Relaxed structures: La2Ag3InAl4

In La2Ag3InAl4, one Ag atom in 12 (5-fold site) was replaced by Cd or Au. All runs used one cell of 40 atoms, in which the atoms and the lattice relaxed.

La2Ag3InAl4 (P-4m2), relaxed in r2SCAN:
{"group": "P-4m2", "cell": {"a": 4.453, "c": 11.019}, "sites": [["Ag", "1a", 0, 0, 0], ["Ag", "2g", 0, 0.5, 0.6255], ["Al", "1c", 0.5, 0.5, 0.5], ["Al", "1d", 0, 0, 0.5], ["Al", "2g", 0, 0.5, 0.855], ["In", "1b", 0.5, 0.5, 0], ["La", "2g", 0, 0.5, 0.2559]]}

La2Ag3InAl4 (P-4m2), relaxed in PBEsol:
{"group": "P-4m2", "cell": {"a": 4.414, "c": 10.899}, "sites": [["Ag", "1a", 0, 0, 0], ["Ag", "2g", 0, 0.5, 0.6252], ["Al", "1c", 0.5, 0.5, 0.5], ["Al", "1d", 0, 0, 0.5], ["Al", "2g", 0, 0.5, 0.8544], ["In", "1b", 0.5, 0.5, 0], ["La", "2g", 0, 0.5, 0.256]]}

La2Ag3InAl4 (P-4m2), relaxed in HSE06:
{"group": "P-4m2", "cell": {"a": 4.459, "c": 11.027}, "sites": [["Ag", "1a", 0, 0, 0], ["Ag", "2g", 0, 0.5, 0.625], ["Al", "1c", 0.5, 0.5, 0.5], ["Al", "1d", 0, 0, 0.5], ["Al", "2g", 0, 0.5, 0.8541], ["In", "1b", 0.5, 0.5, 0], ["La", "2g", 0, 0.5, 0.2563]]}

La2Ag3InAl4 (P-4m2), relaxed in HSE03:
{"group": "P-4m2", "cell": {"a": 4.463, "c": 11.036}, "sites": [["Ag", "1a", 0, 0, 0], ["Ag", "2g", 0, 0.5, 0.625], ["Al", "1c", 0.5, 0.5, 0.5], ["Al", "1d", 0, 0, 0.5], ["Al", "2g", 0, 0.5, 0.8541], ["In", "1b", 0.5, 0.5, 0], ["La", "2g", 0, 0.5, 0.2562]]}

Cd substituting for Ag (5-fold site) in La2Ag3InAl4 (P-4m2), 1 in 12, relaxed in r2SCAN:
40
Lattice="0 8.9135 0 -8.92 0 0 4.46 4.4568 11.0504" pbc="T T T"
Ag -4.46 0.019 0.014
Ag -4.46 4.438 0.014
In -6.722 6.685 0.018
In -2.197 6.685 0.018
Al -6.693 4.452 1.601
Al -2.227 4.452 1.601
Al -6.693 8.918 1.601
Al -2.227 8.918 1.601
La -4.46 2.228 2.811
La 0 2.228 2.828
La -4.46 6.685 2.815
La 0 6.685 2.813
Ag -6.687 4.46 4.131
Ag -2.233 4.46 4.131
Ag -6.687 8.91 4.131
Ag -2.233 8.91 4.131
Al -6.626 2.228 5.488
Al -2.294 2.228 5.488
Al -4.46 4.452 5.519
Al 0 4.524 5.487
Al -2.224 6.685 5.523
Al 2.224 6.685 5.523
Al 0 8.846 5.487
Al -4.46 8.918 5.519
Ag -4.46 6.685 6.902
Ag 0 6.685 6.937
Ag -4.46 11.142 6.928
Cd 0 11.142 6.955
La -2.235 4.461 8.224
La 2.235 4.461 8.224
La -2.235 8.909 8.224
La 2.235 8.909 8.224
Al -4.46 6.685 9.438
Al -4.46 11.142 9.448
Al 0 6.685 9.462
Al 0 11.142 9.566
Ag -4.46 4.462 11.044
In -2.239 6.685 11.047
In 2.239 6.685 11.047
Ag -4.46 8.909 11.044

Cd substituting for Ag (5-fold site) in La2Ag3InAl4 (P-4m2), 1 in 12, relaxed in PBEsol:
40
Lattice="0 8.8381 0 -8.8452 0 0 4.4226 4.4191 10.9238" pbc="T T T"
Ag -4.423 0.022 0.015
Ag -4.423 4.397 0.015
In -6.673 6.629 0.018
In -2.172 6.629 0.018
Al -6.637 4.414 1.588
Al -2.208 4.414 1.588
Al -6.637 8.843 1.588
Al -2.208 8.843 1.588
La -4.423 2.21 2.782
La 0 2.21 2.792
La -4.423 6.629 2.782
La 0 6.629 2.786
Ag -6.631 4.423 4.087
Ag -2.214 4.423 4.087
Ag -6.631 8.834 4.087
Ag -2.214 8.834 4.087
Al -6.583 2.21 5.424
Al -2.262 2.21 5.424
Al 0 4.473 5.424
Al 0 8.784 5.424
Al -4.423 4.42 5.456
Al -2.21 6.629 5.461
Al 2.21 6.629 5.461
Al -4.423 8.837 5.456
Ag -4.423 6.629 6.824
Ag 0 6.629 6.845
Ag -4.423 11.048 6.834
Cd 0 11.048 6.886
La -2.215 4.423 8.129
La 2.215 4.423 8.129
La -2.215 8.835 8.129
La 2.215 8.835 8.129
Al -4.423 6.629 9.327
Al 0 6.629 9.342
Al -4.423 11.048 9.326
Al 0 11.048 9.46
Ag -4.423 4.421 10.918
In -2.217 6.629 10.919
In 2.217 6.629 10.919
Ag -4.423 8.836 10.918

Cd substituting for Ag (5-fold site) in La2Ag3InAl4 (P-4m2), 1 in 12, relaxed in HSE06:
40
Lattice="0 8.9266 0 -8.9327 0 0 4.4663 4.4633 11.0566" pbc="T T T"
Ag -4.466 0.02 0.013
Ag -4.466 4.443 0.013
In -6.734 6.695 0.018
In -2.199 6.695 0.018
Al -6.702 4.458 1.611
Al -2.231 4.458 1.611
Al -6.702 8.932 1.611
Al -2.231 8.932 1.611
La -4.466 2.232 2.819
La 0 2.232 2.835
La -4.466 6.695 2.822
La 0 6.695 2.821
Ag -6.696 4.468 4.139
Ag -2.237 4.468 4.139
Ag -6.696 8.922 4.139
Ag -2.237 8.922 4.139
Al -6.637 2.232 5.489
Al -2.296 2.232 5.489
Al -4.466 4.459 5.523
Al 0 4.529 5.488
Al -2.227 6.695 5.527
Al 2.227 6.695 5.527
Al -4.466 8.931 5.523
Al 0 8.861 5.488
Ag -4.466 6.695 6.9
Ag 0 6.695 6.934
Ag -4.466 11.158 6.925
Cd 0 11.158 6.957
La -2.237 4.466 8.224
La 2.237 4.466 8.224
La -2.237 8.924 8.224
La 2.237 8.924 8.224
Al -4.466 6.695 9.432
Al -4.466 11.158 9.444
Al 0 6.695 9.457
Al 0 11.158 9.568
Ag -4.466 4.469 11.051
In -2.242 6.695 11.053
In 2.242 6.695 11.053
Ag -4.466 8.921 11.051

Cd substituting for Ag (5-fold site) in La2Ag3InAl4 (P-4m2), 1 in 12, relaxed in HSE03:
40
Lattice="0 8.9336 0 -8.9397 0 0 4.4698 4.4668 11.0658" pbc="T T T"
Ag -4.47 0.02 0.013
Ag -4.47 4.447 0.013
In -6.739 6.7 0.019
In -2.201 6.7 0.019
Al -6.707 4.462 1.612
Al -2.232 4.462 1.612
Al -6.707 8.939 1.612
Al -2.232 8.939 1.612
La -4.47 2.233 2.819
La 0 2.233 2.836
La -4.47 6.7 2.822
La 0 6.7 2.821
Ag -6.701 4.471 4.142
Ag -2.238 4.471 4.142
Ag -6.701 8.929 4.142
Ag -2.238 8.929 4.142
Al -6.641 2.233 5.493
Al -2.298 2.233 5.493
Al -4.47 4.463 5.528
Al 0 4.534 5.492
Al -2.229 6.7 5.532
Al 2.229 6.7 5.532
Al -4.47 8.938 5.528
Al 0 8.867 5.492
Ag -4.47 6.7 6.906
Ag 0 6.7 6.942
Ag -4.47 11.167 6.932
Cd 0 11.167 6.963
La -2.239 4.47 8.232
La 2.239 4.47 8.232
La -2.239 8.931 8.232
La 2.239 8.931 8.232
Al -4.47 6.7 9.44
Al 0 6.7 9.466
Al -4.47 11.167 9.452
Al 0 11.167 9.576
Ag -4.47 4.472 11.06
In -2.244 6.7 11.062
In 2.244 6.7 11.062
Ag -4.47 8.928 11.06

Au substituting for Ag (5-fold site) in La2Ag3InAl4 (P-4m2), 1 in 12, relaxed in r2SCAN:
40
Lattice="0 8.9026 0 -8.904 0 0 4.452 4.4513 11.0064" pbc="T T T"
In -6.672 2.226 0.003
In -2.232 2.226 0.003
Ag 0 4.455 0.002
Ag 0 8.899 0.002
Al -6.675 4.455 1.597
Al -2.229 4.455 1.597
Al -6.675 8.899 1.597
Al -2.229 8.899 1.597
La -4.452 2.226 2.829
La 0 2.226 2.807
La -4.452 6.677 2.819
La 0 6.677 2.828
Ag -6.679 4.452 4.126
Ag -2.225 4.452 4.126
Ag -6.679 8.902 4.126
Ag -2.225 8.902 4.126
Al 0 4.421 5.511
Al -4.452 4.462 5.508
Al -6.667 6.677 5.51
Al -2.237 6.677 5.51
Al -4.452 8.892 5.508
Al 0 8.933 5.511
Al -2.197 11.128 5.509
Al 2.197 11.128 5.509
Ag -4.452 6.677 6.899
Ag 0 6.677 6.868
Ag -4.452 11.128 6.867
Au 0 11.128 6.891
La -2.222 4.447 8.185
La 2.222 4.447 8.185
La -2.222 8.906 8.185
La 2.222 8.906 8.185
Al -4.452 6.677 9.42
Al 0 6.677 9.4
Al -4.452 11.128 9.4
Al 0 11.128 9.39
Ag 0 4.45 10.998
Ag 0 8.904 10.998
In -2.224 11.128 10.998
In 2.224 11.128 10.998

Au substituting for Ag (5-fold site) in La2Ag3InAl4 (P-4m2), 1 in 12, relaxed in PBEsol:
40
Lattice="0 8.8271 0 -8.8281 0 0 4.4141 4.4136 10.8887" pbc="T T T"
In -6.616 2.207 0.002
In -2.212 2.207 0.002
Ag 0 4.416 0.002
Ag 0 8.825 0.002
Al -6.619 4.416 1.586
Al -2.209 4.416 1.586
Al -6.619 8.825 1.586
Al -2.209 8.825 1.586
La -4.414 2.207 2.8
La 0 2.207 2.781
La -4.414 6.62 2.789
La 0 6.62 2.799
Ag -6.621 4.415 4.085
Ag -2.207 4.415 4.085
Ag -6.621 8.826 4.085
Ag -2.207 8.826 4.085
Al -4.414 4.421 5.448
Al 0 4.393 5.45
Al -4.414 8.82 5.448
Al 0 8.847 5.45
Al -2.187 11.034 5.448
Al 2.187 11.034 5.448
Al -6.613 6.62 5.45
Al -2.215 6.62 5.45
Ag -4.414 6.62 6.817
Ag 0 6.62 6.795
Ag -4.414 11.034 6.793
Au 0 11.034 6.812
La -2.202 4.409 8.096
La 2.202 4.409 8.096
La -2.202 8.832 8.096
La 2.202 8.832 8.096
Al -4.414 6.62 9.31
Al 0 6.62 9.295
Al -4.414 11.034 9.294
Al 0 11.034 9.292
Ag 0 4.413 10.883
Ag 0 8.828 10.883
In -2.208 11.034 10.883
In 2.208 11.034 10.883

Au substituting for Ag (5-fold site) in La2Ag3InAl4 (P-4m2), 1 in 12, relaxed in HSE06:
40
Lattice="0 8.9139 0 -8.9155 0 0 4.4578 4.4569 11.0132" pbc="T T T"
In -6.681 2.228 0.004
In -2.235 2.228 0.004
Ag 0 4.461 0.003
Ag 0 8.91 0.003
Al -6.683 4.461 1.608
Al -2.232 4.461 1.608
Al -6.683 8.91 1.608
Al -2.232 8.91 1.608
La -4.458 2.228 2.835
La 0 2.228 2.815
La -4.458 6.685 2.826
La 0 6.685 2.834
Ag -6.687 4.458 4.135
Ag -2.228 4.458 4.135
Ag -6.687 8.912 4.135
Ag -2.228 8.912 4.135
Al 0 4.424 5.516
Al -4.458 4.468 5.512
Al -6.674 6.685 5.515
Al -2.241 6.685 5.515
Al -4.458 8.903 5.512
Al 0 8.947 5.516
Al -2.197 11.142 5.513
Al 2.197 11.142 5.513
Ag -4.458 6.685 6.898
Ag 0 6.685 6.864
Ag -4.458 11.142 6.863
Au 0 11.142 6.887
La -2.224 4.452 8.185
La 2.224 4.452 8.185
La -2.224 8.919 8.185
La 2.224 8.919 8.185
Al -4.458 6.685 9.416
Al 0 6.685 9.395
Al -4.458 11.142 9.394
Al 0 11.142 9.382
Ag 0 4.455 11.005
Ag 0 8.915 11.005
In -2.226 11.142 11.003
In 2.226 11.142 11.003

Au substituting for Ag (5-fold site) in La2Ag3InAl4 (P-4m2), 1 in 12, relaxed in HSE03:
40
Lattice="0 8.9207 0 -8.9219 0 0 4.4609 4.4603 11.0224" pbc="T T T"
In -6.685 2.23 0.004
In -2.237 2.23 0.004
Ag 0 4.464 0.003
Ag 0 8.917 0.003
Al -6.688 4.464 1.61
Al -2.234 4.464 1.61
Al -6.688 8.917 1.61
Al -2.234 8.917 1.61
La -4.461 2.23 2.837
La 0 2.23 2.816
La -4.461 6.69 2.827
La 0 6.69 2.835
Ag -6.692 4.461 4.138
Ag -2.23 4.461 4.138
Ag -6.692 8.919 4.138
Ag -2.23 8.919 4.138
Al 0 4.428 5.521
Al -4.461 4.472 5.517
Al -6.679 6.69 5.519
Al -2.243 6.69 5.519
Al -4.461 8.909 5.517
Al 0 8.953 5.521
Al -2.199 11.151 5.518
Al 2.199 11.151 5.518
Ag -4.461 6.69 6.905
Ag 0 6.69 6.871
Ag -4.461 11.151 6.869
Au 0 11.151 6.893
La -2.226 4.456 8.193
La 2.226 4.456 8.193
La -2.226 8.925 8.193
La 2.226 8.925 8.193
Al -4.461 6.69 9.425
Al 0 6.69 9.403
Al -4.461 11.151 9.402
Al 0 11.151 9.39
Ag 0 4.459 11.014
Ag 0 8.922 11.014
In -2.228 11.151 11.013
In 2.228 11.151 11.013
